Relaxed structures: Ti2CrN3

Shear strain was applied to Ti2CrN3 between [1-100] and [0001]. The strain is the decrease of the right angle between them, in hundredths of a radian. Indices refer to the conventional cell of the ordered crystal (P-3m1). On the cubic axes of the simpler crystal in which Ti and Cr aren't told apart, [0001] is of the type <111> and [1-100] is of the type <211>. Only the atoms relaxed in the strained cells.

Ti2CrN3 (P-3m1), spin-polarized, relaxed in r2SCAN (VASP):
{"group": "P-3m1", "cell": {"a": 2.991, "c": 7.242}, "sites": [["Cr", "1a", 0, 0, 0], ["N", "1b", 0, 0, 0.5], ["N", "2d", "1/3", "2/3", 0.1615], ["Ti", "2d", "1/3", "2/3", 0.6658]]}

Ti2CrN3 (P-3m1), +2.25% shear strain between [1-100] and [0001], spin-polarized, relaxed in r2SCAN (VASP):
{"group": "C2/m", "cell": {"a": 5.181, "b": 2.991, "c": 7.243, "beta": 91.29}, "sites": [["Cr", "2a", 0, 0, 0], ["N", "2c", 0, 0, 0.5], ["N", "4i", 0.1667, 0.5, 0.1615], ["Ti", "4i", 0.1689, 0.5, 0.6658]]}

Ti2CrN3 (P-3m1), +2.25% shear strain between [1-100] and [0001], spin-polarized, relaxed in PBEsol (VASP):
{"group": "C2/m", "cell": {"a": 5.145, "b": 2.97, "c": 7.057, "beta": 91.29}, "sites": [["Cr", "2a", 0, 0, 0], ["N", "2c", 0, 0, 0.5], ["N", "4i", 0.1664, 0.5, 0.1575], ["Ti", "4i", 0.1679, 0.5, 0.6733]]}

Ti2CrN3 (P-3m1), +4.5% shear strain between [1-100] and [0001], spin-polarized, relaxed in r2SCAN (VASP):
{"group": "C2/m", "cell": {"a": 5.182, "b": 2.991, "c": 7.245, "beta": 92.58}, "sites": [["Cr", "2a", 0, 0, 0], ["N", "2c", 0, 0, 0.5], ["N", "4i", 0.1668, 0.5, 0.1615], ["Ti", "4i", 0.1711, 0.5, 0.6656]]}

Ti2CrN3 (P-3m1), +4.5% shear strain between [1-100] and [0001], spin-polarized, relaxed in PBEsol (VASP):
{"group": "C2/m", "cell": {"a": 5.146, "b": 2.97, "c": 7.059, "beta": 92.58}, "sites": [["Cr", "2a", 0, 0, 0], ["N", "2c", 0, 0, 0.5], ["N", "4i", 0.1661, 0.5, 0.1575], ["Ti", "4i", 0.1695, 0.5, 0.6732]]}

Ti2CrN3 (P-3m1), +6.75% shear strain between [1-100] and [0001], spin-polarized, relaxed in r2SCAN (VASP):
{"group": "C2/m", "cell": {"a": 5.183, "b": 2.991, "c": 7.247, "beta": 93.87}, "sites": [["Cr", "2a", 0, 0, 0], ["N", "2c", 0, 0, 0.5], ["N", "4i", 0.1668, 0.5, 0.1614], ["Ti", "4i", 0.1734, 0.5, 0.6656]]}

Ti2CrN3 (P-3m1), +6.75% shear strain between [1-100] and [0001], spin-polarized, relaxed in PBEsol (VASP):
{"group": "C2/m", "cell": {"a": 5.148, "b": 2.97, "c": 7.061, "beta": 93.87}, "sites": [["Cr", "2a", 0, 0, 0], ["N", "2c", 0, 0, 0.5], ["N", "4i", 0.1657, 0.5, 0.1576], ["Ti", "4i", 0.1715, 0.5, 0.6729]]}
